Relaxed structures: InGe29Si6

A second In atom was put on Ge sites at different distances from the first, in In-doped Ge5Si. All runs used one cell of 36 atoms, in which the atoms and the lattice relaxed.

InGe29Si6 (P31m), relaxed in r2SCAN (VASP):
{"group": "P31m", "cell": {"a": 6.878, "c": 19.802}, "sites": [["Ge", "1a", 0, 0, 0.0216], ["Ge", "1a", 0, 0, 0.3545], ["Ge", "1a", 0, 0, 0.4797], ["Ge", "1a", 0, 0, 0.8215], ["Ge", "2b", "1/3", "2/3", 0.0239], ["Ge", "2b", "1/3", "2/3", 0.3509], ["Ge", "2b", "1/3", "2/3", 0.4748], ["Ge", "2b", "1/3", "2/3", 0.6902], ["Ge", "2b", "1/3", "2/3", 0.8159], ["Ge", "3c", 0, 0.3313, 0.3092], ["Ge", "3c", 0, 0.332, 0.1847], ["Ge", "3c", 0, 0.3363, 0.9796], ["Ge", "3c", 0, 0.3392, 0.5202], ["Ge", "3c", 0, 0.3487, 0.6435], ["In", "1a", 0, 0, 0.6915], ["Si", "1a", 0, 0, 0.1436], ["Si", "2b", "1/3", "2/3", 0.1455], ["Si", "3c", 0, 0.334, 0.8579]]}

InGe29Si6 (P31m), relaxed in PBEsol (GPAW):
{"group": "P31m", "cell": {"a": 6.887, "c": 19.825}, "sites": [["Ge", "1a", 0, 0, 0.021], ["Ge", "1a", 0, 0, 0.3547], ["Ge", "1a", 0, 0, 0.4798], ["Ge", "1a", 0, 0, 0.8213], ["Ge", "2b", "1/3", "2/3", 0.0239], ["Ge", "2b", "1/3", "2/3", 0.3509], ["Ge", "2b", "1/3", "2/3", 0.4749], ["Ge", "2b", "1/3", "2/3", 0.6903], ["Ge", "2b", "1/3", "2/3", 0.8158], ["Ge", "3c", 0, 0.3309, 0.3091], ["Ge", "3c", 0, 0.3316, 0.1846], ["Ge", "3c", 0, 0.3366, 0.9795], ["Ge", "3c", 0, 0.3389, 0.5204], ["Ge", "3c", 0, 0.347, 0.6438], ["In", "1a", 0, 0, 0.6918], ["Si", "1a", 0, 0, 0.1432], ["Si", "2b", "1/3", "2/3", 0.1456], ["Si", "3c", 0, 0.3344, 0.8577]]}

InGe14Si3 (P31m), close pair, relaxed in r2SCAN (VASP):
{"group": "P31m", "cell": {"a": 6.931, "c": 19.788}, "sites": [["Ge", "1a", 0, 0, 0.0202], ["Ge", "1a", 0, 0, 0.3544], ["Ge", "1a", 0, 0, 0.4802], ["Ge", "2b", "1/3", "2/3", 0.0245], ["Ge", "2b", "1/3", "2/3", 0.3508], ["Ge", "2b", "1/3", "2/3", 0.4754], ["Ge", "2b", "1/3", "2/3", 0.6903], ["Ge", "2b", "1/3", "2/3", 0.8159], ["Ge", "3c", 0, 0.3314, 0.3098], ["Ge", "3c", 0, 0.3317, 0.1846], ["Ge", "3c", 0, 0.3392, 0.9796], ["Ge", "3c", 0, 0.3392, 0.5197], ["Ge", "3c", 0, 0.3528, 0.6441], ["In", "1a", 0, 0, 0.6847], ["In", "1a", 0, 0, 0.8241], ["Si", "1a", 0, 0, 0.1431], ["Si", "2b", "1/3", "2/3", 0.1464], ["Si", "3c", 0, 0.3546, 0.8576]]}

InGe14Si3 (P31m), close pair, relaxed in PBEsol (GPAW):
{"group": "P31m", "cell": {"a": 6.939, "c": 19.799}, "sites": [["Ge", "1a", 0, 0, 0.0199], ["Ge", "1a", 0, 0, 0.3545], ["Ge", "1a", 0, 0, 0.4804], ["Ge", "2b", "1/3", "2/3", 0.0244], ["Ge", "2b", "1/3", "2/3", 0.3505], ["Ge", "2b", "1/3", "2/3", 0.4754], ["Ge", "2b", "1/3", "2/3", 0.6903], ["Ge", "2b", "1/3", "2/3", 0.8159], ["Ge", "3c", 0, 0.3311, 0.3098], ["Ge", "3c", 0, 0.3315, 0.1845], ["Ge", "3c", 0, 0.3388, 0.9795], ["Ge", "3c", 0, 0.3389, 0.5198], ["Ge", "3c", 0, 0.351, 0.6445], ["In", "1a", 0, 0, 0.6854], ["In", "1a", 0, 0, 0.824], ["Si", "1a", 0, 0, 0.143], ["Si", "2b", "1/3", "2/3", 0.1466], ["Si", "3c", 0, 0.3529, 0.8573]]}

InGe14Si3 (P31m), middle pair, relaxed in r2SCAN (VASP):
{"group": "P31m", "cell": {"a": 6.881, "c": 20.028}, "sites": [["Ge", "1a", 0, 0, 0.0269], ["Ge", "1a", 0, 0, 0.3488], ["Ge", "1a", 0, 0, 0.4712], ["Ge", "1a", 0, 0, 0.6887], ["Ge", "1a", 0, 0, 0.8162], ["Ge", "2b", "1/3", "2/3", 0.0242], ["Ge", "2b", "1/3", "2/3", 0.3516], ["Ge", "2b", "1/3", "2/3", 0.475], ["Ge", "2b", "1/3", "2/3", 0.8242], ["Ge", "3c", 0, 0.3218, 0.6382], ["Ge", "3c", 0, 0.3286, 0.5169], ["Ge", "3c", 0, 0.3297, 0.9816], ["Ge", "3c", 0, 0.3346, 0.185], ["Ge", "3c", 0, 0.335, 0.3081], ["In", "2b", "1/3", "2/3", 0.6949], ["Si", "1a", 0, 0, 0.1467], ["Si", "2b", "1/3", "2/3", 0.1447], ["Si", "3c", 0, 0.3313, 0.8611]]}

InGe14Si3 (P31m), middle pair, relaxed in PBEsol (GPAW):
{"group": "P31m", "cell": {"a": 6.886, "c": 20.046}, "sites": [["Ge", "1a", 0, 0, 0.027], ["Ge", "1a", 0, 0, 0.3486], ["Ge", "1a", 0, 0, 0.4712], ["Ge", "1a", 0, 0, 0.6889], ["Ge", "1a", 0, 0, 0.8158], ["Ge", "2b", "1/3", "2/3", 0.0238], ["Ge", "2b", "1/3", "2/3", 0.3518], ["Ge", "2b", "1/3", "2/3", 0.4752], ["Ge", "2b", "1/3", "2/3", 0.8239], ["Ge", "3c", 0, 0.3234, 0.6387], ["Ge", "3c", 0, 0.3287, 0.5172], ["Ge", "3c", 0, 0.3294, 0.9814], ["Ge", "3c", 0, 0.335, 0.1849], ["Ge", "3c", 0, 0.3354, 0.308], ["In", "2b", "1/3", "2/3", 0.6951], ["Si", "1a", 0, 0, 0.1469], ["Si", "2b", "1/3", "2/3", 0.1444], ["Si", "3c", 0, 0.3307, 0.8608]]}

InGe14Si3 (P3), far pair, relaxed in r2SCAN (VASP):
{"group": "P3", "cell": {"a": 6.901, "c": 19.947}, "sites": [["Ge", "1a", 0, 0, 0.0228], ["Ge", "1a", 0, 0, 0.3518], ["Ge", "1a", 0, 0, 0.4753], ["Ge", "1a", 0, 0, 0.6855], ["Ge", "1b", "1/3", "2/3", 0.027], ["Ge", "1b", "1/3", "2/3", 0.3501], ["Ge", "1b", "1/3", "2/3", 0.4731], ["Ge", "1b", "1/3", "2/3", 0.69], ["Ge", "1b", "1/3", "2/3", 0.8165], ["Ge", "1c", "2/3", "1/3", 0.0245], ["Ge", "1c", "2/3", "1/3", 0.353], ["Ge", "1c", "2/3", "1/3", 0.4772], ["Ge", "1c", "2/3", "1/3", 0.8226], ["Ge", "3d", 0.0033, 0.3389, 0.9809], ["Ge", "3d", 0.0051, 0.3363, 0.5184], ["Ge", "3d", 0.0141, 0.3344, 0.6411], ["Ge", "3d", 0.3331, 0.0012, 0.1852], ["Ge", "3d", 0.3338, 0.0016, 0.3088], ["In", "1a", 0, 0, 0.816], ["In", "1c", "2/3", "1/3", 0.6929], ["Si", "1a", 0, 0, 0.1443], ["Si", "1b", "1/3", "2/3", 0.1472], ["Si", "1c", "2/3", "1/3", 0.1453], ["Si", "3d", 0.0015, 0.3503, 0.8607]]}

InGe14Si3 (P3), far pair, relaxed in PBEsol (GPAW):
{"group": "P3", "cell": {"a": 6.907, "c": 19.968}, "sites": [["Ge", "1a", 0, 0, 0.0224], ["Ge", "1a", 0, 0, 0.3523], ["Ge", "1a", 0, 0, 0.4758], ["Ge", "1a", 0, 0, 0.686], ["Ge", "1b", "1/3", "2/3", 0.0271], ["Ge", "1b", "1/3", "2/3", 0.3497], ["Ge", "1b", "1/3", "2/3", 0.4728], ["Ge", "1b", "1/3", "2/3", 0.6902], ["Ge", "1b", "1/3", "2/3", 0.8162], ["Ge", "1c", "2/3", "1/3", 0.024], ["Ge", "1c", "2/3", "1/3", 0.3533], ["Ge", "1c", "2/3", "1/3", 0.4774], ["Ge", "1c", "2/3", "1/3", 0.8222], ["Ge", "3d", 0.0036, 0.339, 0.9807], ["Ge", "3d", 0.0053, 0.3367, 0.5187], ["Ge", "3d", 0.0127, 0.3344, 0.6416], ["Ge", "3d", 0.3329, 0.0016, 0.1851], ["Ge", "3d", 0.3338, 0.0023, 0.3087], ["In", "1a", 0, 0, 0.8159], ["In", "1c", "2/3", "1/3", 0.693], ["Si", "1a", 0, 0, 0.144], ["Si", "1b", "1/3", "2/3", 0.1475], ["Si", "1c", "2/3", "1/3", 0.145], ["Si", "3d", 0.0019, 0.349, 0.8602]]}
